Computed properties of Mn6SiGeC2 (P4/mmm)

Mn6SiGeC2 was derived from Mn6SnGeC2 (P4/mmm; itself made from Mn3SnC by substitution) by replacing Sn by Si.

Method
We optimised the atoms and lattice with plane-wave PBE in Quantum ESPRESSO, keeping the symmetry. For comparison we relaxed it with the machine-learned potential MACE-MPA-0.

Computing times, on virtual CPUs of a shared server
Method | k-points | One run
PBE (Quantum ESPRESSO) | 9×9×4 | 4.5 min on 16 CPUs
MACE-MPA-0 | n/a | under 1 s on 1 CPU
One run is the wall time to compute the 10-atom cell from scratch, at fixed geometry with those k-points, plus any analysis of its bands, orbitals and charges, which differs between methods.

A machine-learned potential finds that this structure, once disturbed, distorts and gains at least 44 meV per atom. The density of states is a broadened average over interpolated bands, and can be 20% or more from the value at the Fermi level itself. The formation energy's elemental references include diamond-cubic C and antiferromagnetic fcc Mn. The spins were started parallel, and another order may lie lower.

Structure
The crystal is tetragonal, P4/mmm (No. 123), with a = 3.766 Å, c = 7.539 Å. Its sites are C 2h (1/2, 1/2, 0.250); Mn 1c (1/2, 1/2, 0), 4i (0, 1/2, 0.244), 1d (1/2, 1/2, 1/2); Ge 1b (0, 0, 1/2); Si 1a (0, 0, 0).

Stability
At 0 K, MACE-MPA-0 finds it unstable, with imaginary vibration in a supercell of 40 atoms (down to 98i cm⁻¹).

Properties
Property | PBE | MACE-MPA-0
Formation energy (eV/atom) | −0.146 | −0.167
Spin moment per atom (μB) | 0.58 | n/a
Volume per atom (Å³) | 10.69 | 11.09
Bulk modulus (GPa) | n/a | 110
Density of states at E_F (states/eV per atom) | 0.65 | n/a

It has no band gap in PBE, and the states at the Fermi level are mainly Mn d.